Crystal record: Ti2CuAl (Pmmm)

This crystal was derived from Mn2CuAl (Pmmm; itself made from TiAl by substitution) by replacing Mn by Ti.

Structure relaxed by PBEsol in the program Quantum ESPRESSO. Relaxed separately: the machine-learned potential MACE-MPA-0.

Computing times, on virtual CPUs of a shared server
Method | k-points | One run
PBEsol (Quantum ESPRESSO) | 13×10×7 | 2.4 min on 2 CPUs
MACE-MPA-0 | n/a | under 1 s on 1 CPU
One run is the wall time to compute the 4-atom cell from scratch, at fixed geometry with those k-points, plus any analysis of its bands, orbitals and charges, which differs between methods.

The density of states is a broadened average over interpolated bands, and can be 20% or more from the value at the Fermi level itself. The Fermi velocity is from interpolated bands, which at times puts it 10 to 20% too low.

The crystal is orthorhombic (Pmmm). Its primitive cell in JSON:
{"lattice_angstrom": [[0.0, 2.879, 0.0], [3.8715, 0.0, 0.0], [0.0, 0.0, -5.2707]], "species": ["Al", "Ti", "Ti", "Cu"], "fractional": [[0.0, 0.0, 0.5], [0.5, 0.5, 0.2441], [0.5, 0.5, 0.7559], [0.0, 0.0, 0.0]]}

Property | Method and value
Formation energy (eV/atom) | PBEsol gives −0.246, MACE-MPA-0 gives −0.216
Volume per atom (Å³) | PBEsol gives 14.69, MACE-MPA-0 gives 15.25
Bulk modulus (GPa) | MACE-MPA-0 gives 116
Density of states at E_F (states/eV per atom) | PBEsol gives 0.96
Mean Fermi velocity (10⁵ m/s) | PBEsol gives 3.2

It has no band gap in PBEsol, and the states at the Fermi level are mainly Ti d.

At 0 K, MACE-MPA-0 finds no imaginary vibration in a supercell of 64 atoms.